Crystal record: Mn2Ti3GaS8 (R-3m)

This crystal was derived from Mn2Cr3GaS8 (R-3m) by replacing Cr by Ti.

How was it computed?
Structure relaxed by PBEsol in a DFT program. Relaxed separately: the machine-learned potential MACE-MPA-0 and r2SCAN.

Computing times, on virtual CPUs of a shared AMD EPYC server
Method | k-points | One run
PBEsol | 6×6×6 | 1.8 min on 1 CPU
r2SCAN | 6×6×6 | 53 s on 2 CPUs
MACE-MPA-0 | n/a | under 1 s on 1 CPU
PBEsol+DMFT (w2dynamics) | 6×6×6 | not given
One run is the wall time to compute the 14-atom cell from scratch, at fixed geometry with those k-points, plus any analysis of its bands, orbitals and charges, which differs between methods. DMFT's k-points and times are for primitive cells, which can have fewer atoms, and one run covers its bands and all the iterations of its loop.

The formation energy's elemental references include antiferromagnetic fcc Mn and the S8 molecule. Bulk Mn2Ti3GaS8 was computed with parallel spins. At its relaxed geometry under PBEsol, the lower of two antiparallel starts ends about 15 meV per magnetic atom lower, so the moment, gap and stability given are not the ground state's.

Where are the atoms?
data_Mn2Ti3GaS8
_symmetry_space_group_name_H-M 'R-3m'
_symmetry_Int_Tables_number 166
_cell_length_a 6.954
_cell_length_b 6.954
_cell_length_c 18.212
_cell_angle_alpha 90
_cell_angle_beta 90
_cell_angle_gamma 120
loop_
_atom_site_label
_atom_site_fract_x
_atom_site_fract_y
_atom_site_fract_z
S1 0 0 0.2436
S2 0.1583 0.3166 0.0871
Ti1 0 0.5 0.5
Mn1 0 0 0.3704
Ga1 0 0 0

What does the calculation predict?
Formation energy (eV/atom): PBEsol gives −1.049, MACE-MPA-0 gives −1.020
Spin moment per atom (μB): PBEsol gives 0.60, r2SCAN gives 0.89
Volume per atom (Å³): PBEsol gives 18.16, MACE-MPA-0 gives 18.99
Bulk modulus (GPa): PBEsol gives 83, MACE-MPA-0 gives 84

It has no band gap in PBEsol, and the states at the Fermi level are mainly Ti d. The hybrid HSE06 in a DFT program has no result, as its electronic state failed the program's own checks. The hybrid HISS in a DFT program has no result, as its electronic state failed the program's own checks. Dynamical mean-field theory (PBEsol+DMFT in w2dynamics; U = 6 eV and J = 0.76 eV on Mn d; U = 3.7 eV and J = 0.57 eV on Ti d; a static U of 3 eV on S p) describes the paramagnet at 600 K. Such results depend on U and J, and some true Mott insulators stay metals. The paramagnet is a metal whose carriers scatter strongly off the large moments of Mn, so no mass enhancement is given. It has unscreened d moments of up to 4.3 μB.

What is known of its stability?
At 0 K, PBEsol finds no imaginary vibration at the zone centre.